Relaxed structures: Sr3MnN3

Biaxial strain was applied to Sr3MnN3 in the (0001) plane. Positive strain is tensile. The atoms and the rest of the lattice relaxed, so that the only stress is the imposed one.

Sr3MnN3 (P63/m), spin-polarized, relaxed in r2SCAN (VASP):
{"group": "P6_3/m", "cell": {"a": 7.669, "c": 5.261}, "sites": [["Mn", "2c", "1/3", "2/3", 0.25], ["N", "6h", 0.12, 0.6918, 0.25], ["Sr", "6h", 0.0873, 0.7246, 0.75]]}

Sr3MnN3 (P63/m), -1% biaxial strain in the (0001) plane, spin-polarized, relaxed in r2SCAN (VASP):
{"group": "P6_3/m", "cell": {"a": 7.592, "c": 5.294}, "sites": [["Mn", "2c", "1/3", "2/3", 0.25], ["N", "6h", 0.1183, 0.6928, 0.25], ["Sr", "6h", 0.0896, 0.7272, 0.75]]}

Sr3MnN3 (P63/m), -1% biaxial strain in the (0001) plane, spin-polarized, relaxed in PBEsol (VASP):
{"group": "P6_3/m", "cell": {"a": 7.528, "c": 5.227}, "sites": [["Mn", "2c", "1/3", "2/3", 0.25], ["N", "6h", 0.117, 0.6881, 0.25], ["Sr", "6h", 0.0893, 0.729, 0.75]]}

Sr3MnN3 (P63/m), -0.5% biaxial strain in the (0001) plane, spin-polarized, relaxed in r2SCAN (VASP):
{"group": "P6_3/m", "cell": {"a": 7.631, "c": 5.278}, "sites": [["Mn", "2c", "1/3", "2/3", 0.25], ["N", "6h", 0.1192, 0.6925, 0.25], ["Sr", "6h", 0.0885, 0.7259, 0.75]]}

Sr3MnN3 (P63/m), -0.5% biaxial strain in the (0001) plane, spin-polarized, relaxed in PBEsol (VASP):
{"group": "P6_3/m", "cell": {"a": 7.566, "c": 5.21}, "sites": [["Mn", "2c", "1/3", "2/3", 0.25], ["N", "6h", 0.1179, 0.6878, 0.25], ["Sr", "6h", 0.0883, 0.7278, 0.75]]}

Sr3MnN3 (P63/m), +0.5% biaxial strain in the (0001) plane, spin-polarized, relaxed in r2SCAN (VASP):
{"group": "P6_3/m", "cell": {"a": 7.707, "c": 5.245}, "sites": [["Mn", "2c", "1/3", "2/3", 0.25], ["N", "6h", 0.1209, 0.6914, 0.25], ["Sr", "6h", 0.086, 0.7232, 0.75]]}

Sr3MnN3 (P63/m), +0.5% biaxial strain in the (0001) plane, spin-polarized, relaxed in PBEsol (VASP):
{"group": "P6_3/m", "cell": {"a": 7.642, "c": 5.178}, "sites": [["Mn", "2c", "1/3", "2/3", 0.25], ["N", "6h", 0.1197, 0.6874, 0.25], ["Sr", "6h", 0.086, 0.725, 0.75]]}

Sr3MnN3 (P63/m), +1% biaxial strain in the (0001) plane, spin-polarized, relaxed in r2SCAN (VASP):
{"group": "P6_3/m", "cell": {"a": 7.746, "c": 5.227}, "sites": [["Mn", "2c", "1/3", "2/3", 0.25], ["N", "6h", 0.1217, 0.6907, 0.25], ["Sr", "6h", 0.0846, 0.7217, 0.75]]}

Sr3MnN3 (P63/m), +1% biaxial strain in the (0001) plane, spin-polarized, relaxed in PBEsol (VASP):
{"group": "P6_3/m", "cell": {"a": 7.68, "c": 5.161}, "sites": [["Mn", "2c", "1/3", "2/3", 0.25], ["N", "6h", 0.1205, 0.6868, 0.25], ["Sr", "6h", 0.0848, 0.7237, 0.75]]}

Sr3MnN3 (P63/m), +1% biaxial strain in the (0001) plane, other dimensions held, spin-polarized, relaxed in r2SCAN (VASP):
{"group": "P6_3/m", "cell": {"a": 7.746, "c": 5.261}, "sites": [["Mn", "2c", "1/3", "2/3", 0.25], ["N", "6h", 0.1218, 0.6911, 0.25], ["Sr", "6h", 0.0847, 0.7215, 0.75]]}

Sr3MnN3 (P63/m), +1% biaxial strain in the (0001) plane, other dimensions held, spin-polarized, relaxed in PBEsol (VASP):
{"group": "P6_3/m", "cell": {"a": 7.68, "c": 5.194}, "sites": [["Mn", "2c", "1/3", "2/3", 0.25], ["N", "6h", 0.1207, 0.6873, 0.25], ["Sr", "6h", 0.0849, 0.7234, 0.75]]}
